Relaxed structures: Ba3NiO5

In Ba3NiO5, one O atom in 20 (next to 6 Ba) was replaced by N, F or S. All runs used one cell of 36 atoms, in which the atoms and the lattice relaxed.

Ba3NiO5 (I4/mcm), spin-polarized, relaxed in r2SCAN:
{"group": "I4/mcm", "cell": {"a": 7.27, "c": 11.594}, "sites": [["Ba", "4a", 0, 0, 0.25], ["Ba", "8h", 0.1748, 0.3252, 0.5], ["Ni", "4b", 0, 0.5, 0.25], ["O", "4c", 0, 0, 0], ["O", "16l", 0.1387, 0.3613, 0.1545]]}

Ba3NiO5 (I4/mcm), spin-polarized, relaxed in PBEsol:
{"group": "I4/mcm", "cell": {"a": 7.182, "c": 11.494}, "sites": [["Ba", "4a", 0, 0, 0.25], ["Ba", "8h", 0.1736, 0.3264, 0.5], ["Ni", "4b", 0, 0.5, 0.25], ["O", "4c", 0, 0, 0], ["O", "16l", 0.1406, 0.3594, 0.1539]]}

N substituting for O (next to 6 Ba) in Ba3NiO5 (I4/mcm), 1 in 20, spin-polarized, relaxed in r2SCAN:
{"group": "P4/m", "cell": {"a": 7.293, "c": 11.584}, "sites": [["Ba", "2g", 0, 0, 0.2599], ["Ba", "2h", 0.5, 0.5, 0.2567], ["Ba", "4j", 0.1819, 0.6644, 0], ["Ba", "4k", 0.1749, 0.3266, 0.5], ["N", "1a", 0, 0, 0], ["Ni", "4i", 0, 0.5, 0.2485], ["O", "1b", 0, 0, 0.5], ["O", "1c", 0.5, 0.5, 0], ["O", "1d", 0.5, 0.5, 0.5], ["O", "8l", 0.1342, 0.3583, 0.1513], ["O", "8l", 0.1407, 0.636, 0.3449]]}

N substituting for O (next to 6 Ba) in Ba3NiO5 (I4/mcm), 1 in 20, spin-polarized, relaxed in PBEsol:
{"group": "P4/m", "cell": {"a": 7.201, "c": 11.473}, "sites": [["Ba", "2g", 0, 0, 0.2578], ["Ba", "2h", 0.5, 0.5, 0.2591], ["Ba", "4j", 0.1799, 0.6639, 0], ["Ba", "4k", 0.1737, 0.3275, 0.5], ["N", "1a", 0, 0, 0], ["Ni", "4i", 0, 0.5, 0.2486], ["O", "1b", 0, 0, 0.5], ["O", "1c", 0.5, 0.5, 0], ["O", "1d", 0.5, 0.5, 0.5], ["O", "8l", 0.1306, 0.3514, 0.1503], ["O", "8l", 0.1463, 0.6333, 0.3458]]}

F substituting for O (next to 6 Ba) in Ba3NiO5 (I4/mcm), 1 in 20, spin-polarized, relaxed in r2SCAN:
{"group": "P4/m", "cell": {"a": 7.275, "c": 11.576}, "sites": [["Ba", "2g", 0, 0, 0.2593], ["Ba", "2h", 0.5, 0.5, 0.255], ["Ba", "4j", 0.1801, 0.6669, 0], ["Ba", "4k", 0.1753, 0.3274, 0.5], ["F", "1a", 0, 0, 0], ["Ni", "4i", 0, 0.5, 0.2487], ["O", "1b", 0, 0, 0.5], ["O", "1c", 0.5, 0.5, 0], ["O", "1d", 0.5, 0.5, 0.5], ["O", "8l", 0.1314, 0.3543, 0.1518], ["O", "8l", 0.1416, 0.6361, 0.3448]]}

F substituting for O (next to 6 Ba) in Ba3NiO5 (I4/mcm), 1 in 20, spin-polarized, relaxed in PBEsol:
{"group": "P4/m", "cell": {"a": 7.191, "c": 11.475}, "sites": [["Ba", "2g", 0, 0, 0.2594], ["Ba", "2h", 0.5, 0.5, 0.2547], ["Ba", "4j", 0.1787, 0.6661, 0], ["Ba", "4k", 0.174, 0.3286, 0.5], ["F", "1a", 0, 0, 0], ["Ni", "4i", 0, 0.5, 0.2489], ["O", "1b", 0, 0, 0.5], ["O", "1c", 0.5, 0.5, 0], ["O", "1d", 0.5, 0.5, 0.5], ["O", "8l", 0.1335, 0.3529, 0.1511], ["O", "8l", 0.1435, 0.638, 0.3457]]}

S substituting for O (next to 6 Ba) in Ba3NiO5 (I4/mcm), 1 in 20, spin-polarized, relaxed in r2SCAN:
36
Lattice="-7.4239 -0.0001 -0.0002 -0.0001 -7.4254 -0.0029 0.0002 0.0046 11.5825" pbc="T T T"
Ba -4.85 -6.034 0.021
Ba -1.396 -4.845 0.012
Ba -6.038 -2.581 0.027
Ba -2.586 -1.392 0.018
O -3.718 -3.713 0.182
O -2.729 -6.381 1.813
O -6.392 -4.702 1.817
O -1.056 -2.732 1.815
O -4.694 -1.045 1.82
Ni -3.714 -7.423 2.911
Ni -0.009 -3.712 2.913
Ba -3.707 -3.716 2.972
Ba -0.017 -7.416 3.055
O -4.721 -6.405 4.022
O -1.024 -4.719 4.028
O -6.418 -2.703 4.023
O -2.703 -1.007 4.029
O -0.004 0.001 5.714
Ba -2.427 -6.11 5.788
Ba -6.116 -5 5.779
Ba -1.317 -2.421 5.784
Ba -5.007 -1.311 5.776
O -3.716 -3.709 5.883
O -4.815 -6.517 7.537
O -0.908 -4.808 7.542
O -6.514 -2.617 7.54
O -2.623 -0.907 7.546
Ba -7.42 -0.005 8.418
Ba -3.723 -3.704 8.606
Ni -0.002 -3.71 8.667
Ni -3.719 0.004 8.668
O -2.864 -6.255 9.749
O -1.17 -2.847 9.746
O -6.265 -4.564 9.758
O -4.581 -1.158 9.754
S -0.005 0.003 11.488

S substituting for O (next to 6 Ba) in Ba3NiO5 (I4/mcm), 1 in 20, spin-polarized, relaxed in PBEsol:
36
Lattice="-7.3357 0 0.0042 0 -7.3357 0.003 -0.0067 -0.0047 11.4796" pbc="T T T"
Ba -4.785 -5.967 0.046
Ba -5.971 -2.557 0.028
Ba -2.559 -1.37 0.037
Ba -1.375 -4.782 0.055
O -3.672 -3.669 0.308
O -2.62 -6.382 1.784
O -6.363 -4.713 1.788
O -0.955 -2.597 1.775
O -4.736 -0.974 1.78
Ni -0.004 -3.663 2.883
Ni -3.678 -0.008 2.884
Ba -3.694 -3.656 2.995
Ba -7.325 -0.026 2.983
O -4.64 -6.276 3.996
O -1.081 -4.614 3.988
O -6.275 -2.703 4.004
O -2.728 -1.082 3.996
O -0.008 -7.335 5.615
Ba -2.406 -6.049 5.719
Ba -6.057 -4.94 5.732
Ba -1.299 -2.4 5.734
Ba -4.945 -1.29 5.747
O -3.681 -3.671 5.89
O -4.783 -6.442 7.474
O -0.903 -4.78 7.462
O -6.466 -2.556 7.477
O -2.558 -0.879 7.465
Ba -0.012 -7.322 8.316
Ba -3.672 -3.69 8.527
Ni -3.673 -7.337 8.607
Ni -0.014 -3.674 8.604
O -2.835 -6.155 9.691
O -6.164 -4.523 9.678
O -1.199 -2.843 9.688
O -4.514 -1.191 9.675
S -0.01 -0.004 11.322
